Relaxed structures: AgCu2PS4

In AgCu2PS4, one Cu atom in 8 was replaced by Fe, Sn or Te. All runs used one cell of 32 atoms, in which the atoms and the lattice relaxed.

AgCu2PS4 (Pmn21), relaxed in r2SCAN+rVV10:
{"group": "Pmn2_1", "cell": {"a": 7.595, "b": 6.232, "c": 6.154}, "sites": [["Ag", "2a", 0, 0.1485, 0.9956], ["Cu", "4b", 0.2486, 0.3183, 0.4958], ["P", "2a", 0, 0.8133, 0.5041], ["S", "2a", 0, 0.1357, 0.59], ["S", "2a", 0, 0.7786, 0.169], ["S", "4b", 0.2213, 0.6621, 0.629]]}

Fe substituting for Cu in AgCu2PS4 (Pmn21), 1 in 8, spin-polarized, relaxed in r2SCAN:
32
Lattice="0.0028 6.2803 6.1619 -0.0035 -6.2955 6.1774 7.6437 -0.0038 6.1692" pbc="T T T"
S 2.161 -2.131 5.37
S 3.827 0.843 5.617
P 3.844 -1.173 6.132
Cu 1.913 -4.28 6.205
Ag 0.039 -0.951 6.198
Cu 1.919 1.996 6.183
Ag 0.081 5.324 6.167
S 3.848 -1.399 8.233
S 3.831 4.905 8.219
S 1.649 -4.141 8.471
S 1.67 2.123 8.453
S 5.923 2.086 8.47
S 7.636 -0.869 8.693
Fe 1.895 -2.003 9.197
P 7.611 1.143 9.235
Ag 3.767 -5.336 9.279
Cu 5.759 -2.022 9.301
Ag 3.772 0.902 9.297
Cu 5.745 4.24 9.273
Cu 1.904 4.279 9.264
S 7.638 -4.91 11.312
S 7.631 1.363 11.301
S 2.176 -2.168 11.491
S 5.535 4.163 11.546
S 5.525 -2.122 11.572
S 3.823 0.842 11.806
P 3.833 -1.177 12.329
Cu 5.716 -4.284 12.371
Cu 5.72 2.008 12.365
S 5.939 2.111 14.639
S 7.618 -0.86 14.875
P 7.627 1.185 15.403

Fe substituting for Cu in AgCu2PS4 (Pmn21), 1 in 8, spin-polarized, relaxed in PBEsol:
32
Lattice="-0.0038 6.2426 6.1058 0.0017 -6.2535 6.1169 7.5113 -0.0088 6.11" pbc="T T T"
S 2.092 -2.13 5.31
S 3.757 0.859 5.534
P 3.78 -1.16 6.069
Cu 1.884 1.993 6.128
Ag 0.096 5.3 6.102
Cu 1.887 -4.241 6.158
Ag 0.05 -0.935 6.152
S 3.767 -1.393 8.191
S 3.772 4.907 8.165
S 1.653 -4.058 8.394
S 1.674 2.128 8.37
S 5.77 2.065 8.393
S 7.509 -0.89 8.575
Fe 1.866 -1.986 9.123
P 7.477 1.124 9.147
Ag 3.677 -5.304 9.182
Cu 5.665 -2.021 9.217
Ag 3.679 0.858 9.204
Cu 5.655 4.189 9.186
Cu 1.872 4.252 9.178
S 7.507 -4.905 11.232
S 7.49 1.322 11.224
S 2.104 -2.175 11.343
S 5.475 4.13 11.436
S 5.467 -2.114 11.463
S 3.752 0.867 11.663
P 3.764 -1.155 12.203
Cu 5.614 -4.245 12.258
Cu 5.614 2.011 12.257
S 5.795 2.102 14.504
S 7.507 -0.893 14.72
P 7.495 1.166 15.256

Fe substituting for Cu in AgCu2PS4 (Pmn21), 1 in 8, spin-polarized, relaxed in HSE06:
32
Lattice="0.004 6.3281 6.2001 -0.0043 -6.3431 6.2154 7.7104 -0.0025 6.2076" pbc="T T T"
S 2.191 -2.135 5.436
S 3.86 0.803 5.644
Cu 1.939 -4.337 6.239
P 3.873 -1.193 6.177
Ag 0.02 -0.932 6.216
Cu 1.947 1.991 6.229
Ag 0.056 5.384 6.193
S 3.86 4.938 8.242
S 3.882 -1.408 8.252
S 1.65 -4.196 8.541
S 1.67 2.124 8.533
S 6.005 2.103 8.541
S 7.708 -0.821 8.742
Ag 3.816 -5.398 9.324
Fe 1.906 -2.006 9.264
Ag 3.824 0.901 9.338
P 7.687 1.172 9.29
Cu 1.913 4.328 9.331
Cu 5.799 4.303 9.333
Cu 5.82 -2.012 9.354
S 7.704 1.387 11.343
S 7.705 -4.945 11.353
S 2.207 -2.164 11.608
S 5.556 4.199 11.636
S 5.548 -2.132 11.658
S 3.856 0.798 11.867
Cu 5.76 -4.339 12.447
P 3.863 -1.2 12.403
Cu 5.763 1.997 12.442
S 6.015 2.123 14.749
S 7.682 -0.812 14.954
P 7.697 1.198 15.496

Sn substituting for Cu in AgCu2PS4 (Pmn21), 1 in 8, spin-polarized, relaxed in r2SCAN:
32
Lattice="0.1127 6.4119 6.3907 0.1373 -6.403 6.3799 7.6789 -0.0114 6.5393" pbc="T T T"
S 0.122 -5.05 5.147
S 0.212 1.426 5.176
S 2.282 -2.219 5.435
S 3.947 0.828 5.777
Ag 0.254 -0.934 6.158
P 3.926 -1.231 6.32
Cu 2.13 2.038 6.435
S 1.866 -4.616 8.448
S 1.889 2.193 8.741
S 4.027 5.114 8.751
S 6.07 2.1 8.863
S 3.753 -1.395 8.96
S 7.583 -0.949 9.241
Cu 2.009 4.358 9.549
P 7.733 1.07 9.632
Ag 4.027 -5.289 9.668
Cu 5.937 4.263 9.659
Ag 3.919 0.943 9.832
Sn 1.625 -2.29 9.928
Cu 5.603 -2.07 9.988
S 5.762 4.242 11.926
S 5.745 -2.23 12.24
S 4.214 0.833 12.379
S 2.399 -2.045 12.513
Cu 2.238 1.992 12.504
Cu 5.945 -4.459 12.948
Cu 6.038 2.178 12.913
P 4.161 -1.151 13.061
Ag 7.595 5.546 13.089
S 7.626 -0.56 15.184
S 6.198 2.394 15.231
P 7.817 1.333 15.98

Sn substituting for Cu in AgCu2PS4 (Pmn21), 1 in 8, spin-polarized, relaxed in PBEsol (doubtful):
32
Lattice="0.0511 6.4037 6.3168 0.0619 -6.3429 6.254 7.4602 0.0232 6.3588" pbc="T T T"
S 0.065 -4.968 5.097
S 0.151 1.401 5.154
S 2.215 -2.182 5.386
S 3.791 0.881 5.658
Ag 0.185 -0.963 6.009
Cu 2.015 -4.338 6.081
S 2.105 4.343 6.097
P 3.88 -1.174 6.262
Cu 2.009 2.052 6.378
S 1.76 -4.515 8.341
S 3.424 -1.423 8.571
S 5.798 2.111 8.648
S 3.901 5.147 8.631
S 1.82 2.226 8.652
S 7.339 -0.933 9.003
P 7.476 1.09 9.419
Cu 5.839 4.25 9.444
Cu 1.928 4.372 9.449
Ag 3.883 -5.246 9.468
Ag 3.808 0.791 9.582
Cu 5.313 -1.92 9.661
Sn 1.311 -2.257 9.824
S 5.647 4.282 11.683
S 5.498 -2.155 11.908
S 3.979 0.908 12.073
Cu 5.68 -4.345 12.641
Cu 5.772 2.229 12.637
P 3.944 -1.069 12.803
Ag 7.369 5.648 12.83
S 7.299 -0.445 14.79
S 5.867 2.488 14.922
P 7.496 1.42 15.666

Sn substituting for Cu in AgCu2PS4 (Pmn21), 1 in 8, spin-polarized, relaxed in HSE06:
32
Lattice="0.092 6.4833 6.434 0.129 -6.4566 6.4049 7.7164 -0.0096 6.556" pbc="T T T"
S 0.104 -5.093 5.148
S 0.184 1.454 5.163
S 2.3 -2.209 5.493
S 3.957 0.793 5.789
Cu 2.102 -4.447 6.167
Ag 0.252 -0.897 6.196
P 3.946 -1.237 6.347
Cu 2.143 2.024 6.494
S 1.855 -4.639 8.543
S 1.87 2.223 8.825
S 4.035 5.177 8.76
S 3.724 -1.444 8.937
S 6.108 2.116 8.917
S 7.612 -0.906 9.248
Cu 1.998 4.441 9.606
Ag 4.08 -5.37 9.685
P 7.758 1.098 9.666
Cu 5.952 4.324 9.72
Ag 3.944 0.883 9.839
Sn 1.607 -2.289 9.968
Cu 5.617 -2.034 10.02
S 5.751 4.306 12.014
S 5.747 -2.198 12.305
S 4.176 0.809 12.421
S 2.411 -2.071 12.558
Cu 5.941 -4.479 12.986
Cu 6.007 2.182 12.974
P 4.154 -1.153 13.109
Ag 7.656 5.597 13.114
S 7.654 -0.506 15.26
S 6.226 2.434 15.329
P 7.838 1.374 16.057

Te substituting for Cu in AgCu2PS4 (Pmn21), 1 in 8, spin-polarized, relaxed in r2SCAN:
32
Lattice="-0.0769 6.2934 6.0779 0.1785 -6.4227 6.2102 8.007 -0.2128 6.2054" pbc="T T T"
S 0.113 -0.884 2.48
P 0.092 1.168 2.95
S 0.062 1.364 5.046
S 2.481 -2.341 5.342
S 4.109 0.626 5.626
Ag 0.503 -0.99 6.029
Cu 2.224 -4.582 6.083
P 4.172 -1.4 6.17
Cu 2.04 1.532 6.157
S 4.208 -1.599 8.188
S 4.022 4.837 8.227
S 1.624 2.089 8.329
S 1.954 -4.402 8.353
S 6.328 1.796 8.476
Cu 1.983 4.254 9.131
Cu 5.85 3.91 9.183
Ag 4.043 -5.476 9.315
Cu 6.164 -2.114 9.331
Ag 3.135 0.398 9.415
Te 1.321 -1.669 10.233
S 8.104 -4.962 11.262
S 5.75 3.94 11.438
S 3.005 -2.791 11.616
S 6.145 -2.303 11.655
S 4.182 0.548 11.753
Cu 6.089 1.809 12.258
Ag 7.588 5.492 12.332
Cu 6.194 -4.592 12.415
P 4.401 -1.439 12.372
S 7.623 -0.877 14.621
S 6.186 2.05 14.561
P 7.843 1.074 15.268

Te substituting for Cu in AgCu2PS4 (Pmn21), 1 in 8, spin-polarized, relaxed in PBEsol:
32
Lattice="-0.0873 6.2484 6.0237 0.1803 -6.3446 6.1213 7.886 -0.2046 6.128" pbc="T T T"
S 0.086 -0.885 2.426
P 0.093 1.17 2.917
S 0.056 1.372 5.019
S 2.412 -2.315 5.279
S 4.041 0.663 5.55
Ag 0.497 -0.939 5.938
Cu 2.212 -4.552 5.994
P 4.105 -1.364 6.107
Cu 2.015 1.591 6.11
S 4.108 -1.57 8.138
S 1.98 -4.341 8.239
S 3.928 4.798 8.154
S 1.623 2.104 8.252
S 6.194 1.809 8.395
Cu 5.779 3.916 9.092
Cu 1.908 4.242 9.052
Ag 3.991 -5.459 9.195
Cu 6.048 -2.086 9.23
Ag 3.023 0.383 9.324
Te 1.255 -1.664 10.084
S 7.996 -4.871 11.145
S 3.05 -2.796 11.337
S 5.693 3.937 11.332
S 6.114 -2.278 11.52
S 4.117 0.592 11.571
Cu 5.982 1.821 12.125
P 4.342 -1.405 12.205
Ag 7.505 5.485 12.185
Cu 6.1 -4.528 12.274
S 7.483 -0.858 14.405
S 6.028 2.061 14.399
P 7.706 1.091 15.096

Te substituting for Cu in AgCu2PS4 (Pmn21), 1 in 8, spin-polarized, relaxed in r2SCAN+rVV10:
32
Lattice="-0.0883 6.2512 6.0499 0.1992 -6.3706 6.1722 7.9708 -0.2275 6.178" pbc="T T T"
S 0.117 -0.883 2.471
P 0.075 1.164 2.943
S 0.056 1.359 5.033
S 2.489 -2.351 5.311
S 4.096 0.616 5.595
Cu 2.232 -4.598 6.041
Ag 0.541 -0.99 5.994
P 4.168 -1.404 6.142
Cu 2.038 1.507 6.123
S 4.186 -1.605 8.16
S 3.99 4.804 8.193
S 1.945 -4.336 8.296
S 1.612 2.092 8.276
S 6.258 1.751 8.455
Cu 5.815 3.873 9.138
Cu 1.962 4.238 9.096
Ag 4.004 -5.426 9.262
Cu 6.132 -2.102 9.297
Ag 3.143 0.424 9.339
Te 1.326 -1.65 10.169
S 8.082 -4.923 11.209
S 5.74 3.909 11.388
S 3.027 -2.786 11.522
S 6.15 -2.288 11.605
S 4.173 0.551 11.676
Cu 6.065 1.79 12.211
P 4.399 -1.429 12.304
Ag 7.574 5.448 12.283
Cu 6.18 -4.562 12.364
S 7.592 -0.89 14.534
S 6.14 2.027 14.497
P 7.803 1.057 15.192
